Crystal record: Zr2V2GeSi (P4mm)

This crystal was derived from Hf2V2GeSi (P4mm; itself made from HfVSi by substitution) by replacing Hf by Zr.

Structure relaxed by PBEsol in a DFT program. Relaxed separately: the machine-learned potential SevenNet-l3i5.

Computing times, on virtual CPUs of a shared Intel Xeon (Granite Rapids) server
Method | k-points | One run
PBEsol | 10×10×5 | 60 s on 1 CPU
SevenNet-l3i5 | n/a | 2.5 s on 1 CPU
One run is the wall time to compute the 6-atom cell from scratch, at fixed geometry with those k-points, plus any analysis of its bands, orbitals and charges, which differs between methods.

The density of states is a broadened average over interpolated bands, and can be 20% or more from the value at the Fermi level itself.

Formation energy (eV/atom): PBEsol gives −0.775, SevenNet-l3i5 gives −0.726
Volume per atom (Å³): PBEsol gives 16.18, SevenNet-l3i5 gives 16.79
Bulk modulus (GPa): SevenNet-l3i5 gives 136
Density of states at E_F (states/eV per atom): PBEsol gives 0.48

It has no band gap in PBEsol, and the states at the Fermi level are mainly V d and Zr d.

At 0 K, SevenNet-l3i5 finds no imaginary vibration in a supercell of 24 atoms.

The crystal is tetragonal (P4mm). Its primitive cell in POSCAR format:
Zr2V2GeSi
1.0
3.6666 0 0
0 3.6666 0
0 0 7.222
Si V Ge Zr
1 2 1 2
Direct
0 0 0.7541
0 0.5 0.9963
0.5 0 0.9963
0.5 0.5 0.247
0 0 0.3628
0.5 0.5 0.6434